Computed properties of CrTaSe4 (Cmmm)

The starting structure is that of VO2 (P4_2/mnm), with V replaced by equal parts of Cr and Ta and O replaced by Se in one ordered arrangement.

We optimised the atoms and lattice with plane-wave PBEsol in VASP, keeping the symmetry. We then ran the hybrid HSE06 (VASP) on the result. For comparison we relaxed it with the machine-learned potential SevenNet-l3i5.

Computing times, on virtual CPUs of a shared server
Method | k-points | One run
PBEsol (VASP) | 6×6×10 | 2.7 min on 6 CPUs
HSE06 (VASP) | 3×3×6 | 26 min on 8 CPUs
SevenNet-l3i5 | n/a | under 1 s on 1 CPU
One run is the wall time to compute the 6-atom cell from scratch, at fixed geometry with those k-points, plus any analysis of its bands, orbitals and charges, which differs between methods.

A machine-learned potential finds that this structure, once disturbed, distorts and gains at least 33 meV per atom. The density of states is a broadened average over interpolated bands, and can be 20% or more from the value at the Fermi level itself. The spins were started parallel, and another order may lie lower.

The crystal is orthorhombic, Cmmm (No. 65), with a = 8.439 Å, b = 8.624 Å, c = 3.546 Å. Its sites are Cr 2c (0, 1/2, 1/2); Se 4g (0.304, 0, 0), 4j (0, 0.209, 1/2); Ta 2a (0, 0, 0).

Formation energy (eV/atom): PBEsol gives −0.477, SevenNet-l3i5 gives −0.500
Spin moment per atom (μB): PBEsol gives 0.46, HSE06 gives 0.52
Volume per atom (Å³): PBEsol gives 21.51, SevenNet-l3i5 gives 23.05
Density of states at E_F (states/eV per atom): PBEsol gives 0.44

It has no band gap in PBEsol, and the states at the Fermi level are mainly Se p and Cr d.

At 0 K, SevenNet-l3i5 finds it unstable, with imaginary vibration at the zone centre (down to 45i cm⁻¹).